Relaxed structures: ScPb2NbO6

In ScPb2NbO6, every Nb atom was replaced by Ta or Bi. Each began in the structure of ScPb2NbO6, and the atoms and the lattice relaxed within its symmetry.

ScPb2BiO6 (Amm2), held on the lattice of ScPb2NbO6, relaxed in PBE:
{"group": "Amm2", "cell": {"a": 8.107, "b": 5.888, "c": 6.024}, "sites": [["Bi", "2b", 0.5, 0, 0.5134], ["O", "4c", 0.25, 0, 0.5538], ["O", "4d", 0, 0.2333, 0.7891], ["O", "4e", 0.5, 0.2275, 0.7972], ["Pb", "4c", 0.2195, 0, 0.9591], ["Sc", "2a", 0, 0, 0.5022]]}
